Relaxed structures: FeCoIn

In FeCoIn, every In atom was replaced by Si, Zn, Cd or Sn. Each began in the structure of FeCoIn, and the atoms and the lattice relaxed within its symmetry.

FeCoCd (P3m1), held on the lattice of FeCoIn, spin-polarized, relaxed in PBEsol (VASP):
{"group": "P3m1", "cell": {"a": 4.208, "c": 5.291}, "sites": [["Cd", "1b", "1/3", "2/3", 0.6682], ["Cd", "1c", "2/3", "1/3", 0.3373], ["Co", "1a", 0, 0, 0.4784], ["Co", "1c", "2/3", "1/3", 0.8576], ["Fe", "1a", 0, 0, 0.9874], ["Fe", "1b", "1/3", "2/3", 0.1534]]}
